La8Pt5AuPb2 (Fmm2)

La8Pt5AuPb2 was built from La4Au3Ge (Pmm2) by replacing Ge by Pb, then replacing 83.3% of the Au by Pt in an ordered pattern.

The geometry is from r2SCAN (our DFT code, 500 eV cutoff) under symmetry constraints. Single-point runs followed with the hybrid HSE06 (our DFT code). Values from PBEsol (our DFT code) follow a separate relaxation.

Computing times, on virtual CPUs of a shared AMD EPYC server
Method | k-points | One run
r2SCAN (our DFT code) | 5×5×5 | 2.8 min on 2 CPUs
r2SCAN (VASP) | 5×5×5 | not given
PBEsol (our DFT code) | 5×5×5 | 2.7 min on 1 CPU
r2SCAN+rVV10+SOC (our DFT code) | 5×5×5 | 2.6 min on 6 CPUs
HSE06 (our DFT code) | 5×5×5 | 1.9 min on 16 CPUs
One run is the wall time to compute the 16-atom cell from scratch, at fixed geometry with those k-points, plus any analysis of its bands, orbitals and charges, which differs between methods.

HSE06 tends to make a metal's bands too wide and its moments too large, so a GGA is often nearer to measurement. The density of states is a broadened average over interpolated bands, and can be 20% or more from the value at the Fermi level itself.

The crystal is orthorhombic (Fmm2). Its primitive cell in POSCAR format:
La8Pt5AuPb2
1.0
-4.1954 4.6099 0
-4.1954 -4.6099 0
4.1954 0 11.4493
Pb La Pt Au
2 8 5 1
Direct
0.027 0.527 0.0547
0.5277 0.0277 0.0547
0.9908 0.9925 0.9833
0.4925 0.4908 0.9833
0.389 0.889 0.2781
0.8927 0.3927 0.2853
0.9991 0.9991 0.4982
0.4991 0.4991 0.4982
0.37 0.87 0.755
0.8851 0.3851 0.755
0.3629 0.3599 0.7228
0.8599 0.8629 0.7228
0.0234 0.5234 0.5468
0.8695 0.8695 0.239
0.3695 0.3695 0.239
0.5257 0.0257 0.5514

Property | Method and value
Formation energy (eV/atom) | r2SCAN gives −1.054, PBEsol gives −0.884
Volume per atom (Å³) | r2SCAN gives 27.68, PBEsol gives 26.56
Density of states within 0.4 eV of E_F (states/eV per atom) | r2SCAN gives 0.67, HSE06 gives 0.59, PBEsol gives 0.74

It has no band gap in r2SCAN. It has none in HSE06 either.

At 0 K, the machine-learned potential PET-OMAD-S finds a vibration that is very soft or unstable. Its r2SCAN energy of mixing from La4Au3Pb and La4Pt3Pb in the Pmm2 structure is +5 meV/atom.